Relaxed structures: Y2C

Films of Y2C with (11-20) faces were cut to different thicknesses. Each has the bulk's composition, and bare surfaces. The in-plane lattice was held at the bulk's, and all atoms relaxed.

The (11-20) surface of Y2C (R-3m), 5.3 Å film, relaxed in LDA:
9
Lattice="6.3703 0.0039 0 -1.9541 5.7843 0 0 0 16.5627" pbc="T T F"
Y 0.772 1.482 6.541
Y 3.644 4.306 6.541
C -0.977 2.892 6.743
C 0 0 8.281
Y 4.363 1.524 8.281
Y 0.053 4.265 8.281
C -0.977 2.892 9.82
Y 0.772 1.482 10.022
Y 3.644 4.306 10.022

The (11-20) surface of Y2C (R-3m), 7.1 Å film, relaxed in LDA:
12
Lattice="6.3703 0.0039 0 -1.9541 5.7843 0 0 0 18.3439" pbc="T T F"
Y 0.772 1.52 6.55
Y 3.645 4.268 6.55
C -0.977 2.892 6.947
C 0 0 8.078
Y 4.41 1.454 8.386
Y 0.006 4.334 8.386
Y 0.983 1.442 9.958
Y 3.433 4.346 9.958
C -0.977 2.892 10.266
C 0 0 11.397
Y 4.622 1.376 11.794
Y -0.205 4.412 11.794

The (11-20) surface of Y2C (R-3m), 8.9 Å film, relaxed in LDA:
15
Lattice="6.3703 0.0039 0 -1.9541 5.7843 0 0 0 20.1252" pbc="T T F"
Y 0.784 1.489 6.58
Y 3.632 4.299 6.58
C -0.977 2.892 6.813
C 0 0 8.175
Y 4.408 1.508 8.345
Y 0.008 4.28 8.345
Y 0.933 1.379 10.063
C -0.977 2.892 10.063
Y 3.483 4.409 10.063
Y 4.408 1.508 11.78
Y 0.008 4.28 11.78
C 0 0 11.95
C -0.977 2.892 13.312
Y 0.784 1.489 13.545
Y 3.632 4.299 13.545

The (11-20) surface of Y2C (R-3m), 10.7 Å film, relaxed in LDA:
18
Lattice="6.3703 0.0039 0 -1.9541 5.7843 0 0 0 21.9064" pbc="T T F"
Y 0.777 1.5 6.582
Y 3.639 4.289 6.582
C -0.977 2.892 6.869
C 0 0 8.15
Y 4.414 1.497 8.382
Y 0.002 4.291 8.382
Y 0.941 1.392 10.053
C -0.977 2.892 10.144
Y 3.476 4.396 10.053
C 0 0 11.763
Y 4.453 1.504 11.854
Y -0.036 4.284 11.854
Y 0.979 1.399 13.525
Y 3.437 4.389 13.525
C -0.977 2.892 13.757
C 0 0 15.037
Y 4.616 1.396 15.325
Y -0.2 4.392 15.325
